Tetragonal Ni3Au4 from first principles

The starting structure is a calculated one from the Alexandria database (agm003257788).

How was it computed?
We optimised the atoms and lattice with plane-wave PBEsol in VASP, keeping the symmetry. We then ran r2SCAN (VASP) and OFR2 (VASP) on the result. For comparison we relaxed it with the machine-learned potential PET-OMat-S.

Computing times, on virtual CPUs of a shared Intel Xeon server
Method | k-points | One run
PBEsol (VASP) | 13×13×13 | not given
r2SCAN (VASP) | 13×13×13 | not given
OFR2 (VASP) | 13×13×13 | not given
PET-OMat-S | n/a | under 1 s on 1 CPU
PBEsol+DMFT (w2dynamics) | 12×12×12 | 13 min on 8 CPUs
One run is the wall time to compute the 7-atom cell from scratch, at fixed geometry with those k-points, plus any analysis of its bands, orbitals and charges, which differs between methods. DMFT's k-points and times are for primitive cells, which can have fewer atoms, and one run covers its bands and all the iterations of its loop.

OFR2 is an orbital-free form of r2SCAN, made for metals, which takes the density's Laplacian in place of the kinetic energy density. The density of states is a broadened average over interpolated bands, and can be 20% or more from the value at the Fermi level itself. Bulk Ni3Au4 was computed with parallel spins. At its relaxed geometry under PBEsol, the lower of two antiparallel starts ends within 15 meV per magnetic atom, so the true order is left open. The k-mesh alone can make changes of about 3% in the density of states, so its trend here is hardly resolved.

Where are the atoms?
{"space_group": "I4/mmm (No. 139)", "abc_angstrom": [2.846, 2.846, 24.464], "angles": [90, 90, 90], "sites": [["Ni", "2a", 0, 0, 0], ["Ni", "4e", 0, 0, 0.2756], ["Au", "4e", 0, 0, 0.1546], ["Au", "4e", 0, 0, 0.4311]]}

What does the calculation predict?
Formation energy (eV/atom): PBEsol gives 0.060, PET-OMat-S gives 0.054
Spin moment per atom (μB): PBEsol gives 0.14, r2SCAN gives 0.18, OFR2 gives 0.16
Volume per atom (Å³): PBEsol gives 14.16, PET-OMat-S gives 14.83
Bulk modulus (GPa): PET-OMat-S gives 154
Density of states at E_F (states/eV per atom): PBEsol gives 0.96, r2SCAN gives 0.75, OFR2 gives 0.86

It has no band gap in PBEsol, and the states at the Fermi level are mainly Ni d. Dynamical mean-field theory (PBEsol+DMFT in w2dynamics; U = 8.5 eV and J = 0.93 eV on Ni d) describes the paramagnet at 600 K. Such results depend on U and J. The paramagnet is a Fermi liquid. It has a mass enhancement of 2.4 and no large unscreened d moment.

What is known of its stability?
At 0 K, PET-OMat-S finds no imaginary vibration in a supercell of 28 atoms. In PBEsol it is unstable against its elements.